Crystal record: YRh2As2 (P4/nmm)

The starting structure is a calculated one from the Alexandria database (agm002198460).

How was it computed?
Structure relaxed by r2SCAN in our DFT code. Also run on that structure: the hybrid HSE06 (our DFT code). Relaxed separately: PBEsol (our DFT code) and the machine-learned potential PET-MAD-S 1.6.

Computing times, on virtual CPUs of a shared AMD EPYC server
Method | k-points | One run
r2SCAN (our DFT code) | 8×8×4 | 72 s on 1 CPU
r2SCAN (GPAW) | 8×8×4 | not given
PBEsol (our DFT code) | 8×8×4 | 50 s on 1 CPU
OFR2 (VASP) | 8×8×4 | not given
r2SCAN+SOC (our DFT code) | 8×8×4 | 83 s on 2 CPUs
MS1 (VASP) | 8×8×4 | not given
HSE06 (our DFT code) | 8×8×4 | 77 s on 8 CPUs
PET-MAD-S 1.6 | n/a | under 1 s on 1 CPU
PBEsol+DMFT (w2dynamics) | 8×8×4 | not given
One run is the wall time to compute the 10-atom cell from scratch, at fixed geometry with those k-points, plus any analysis of its bands, orbitals and charges, which differs between methods. DMFT's k-points and times are for primitive cells, which can have fewer atoms, and one run covers its bands and all the iterations of its loop.

HSE06 tends to make a metal's bands too wide and its moments too large, so a GGA is often nearer to measurement. The density of states is a broadened average over interpolated bands, and can be 20% or more from the value at the Fermi level itself.

What does the calculation predict?
Formation energy (eV/atom): r2SCAN gives −0.969, PBEsol gives −0.912, PET-MAD-S 1.6 gives −0.954
Volume per atom (Å³): r2SCAN gives 17.62, PBEsol gives 17.26, PET-MAD-S 1.6 gives 17.57
Bulk modulus (GPa): PBEsol gives 158, PET-MAD-S 1.6 gives 146
Density of states at E_F (states/eV per atom): r2SCAN gives 0.57, HSE06 gives 0.44, PBEsol gives 0.59
Highest phonon at Γ (cm⁻¹): PBEsol gives 294, PET-MAD-S 1.6 gives 284

It has no band gap in r2SCAN. It has none in HSE06 either. Dynamical mean-field theory (PBEsol+DMFT in w2dynamics; U = 4.5 eV and J = 0.67 eV on Rh d; a static U of 2 eV on As p) describes the paramagnet at 600 K. Such results depend on U and J, and some true Mott insulators stay metals. The paramagnet is a Fermi liquid. It has a mass enhancement of 1.1 and no large unscreened d moment.

What is known of its stability?
At 0 K, PET-MAD-S 1.6 finds no imaginary vibration in a supercell of 40 atoms.

Where are the atoms?
The crystal is tetragonal (P4/nmm). Its primitive cell in POSCAR format:
YRh2As2
1.0
4.2115 0 0
0 4.2115 0
0 0 9.9344
As Y Rh
4 2 4
Direct
0 0 0.5
0.5 0.5 0.5
0.5 0 0.8623
0 0.5 0.1377
0.5 0 0.2529
0 0.5 0.7471
0 0 0
0.5 0.5 0
0.5 0 0.6226
0 0.5 0.3774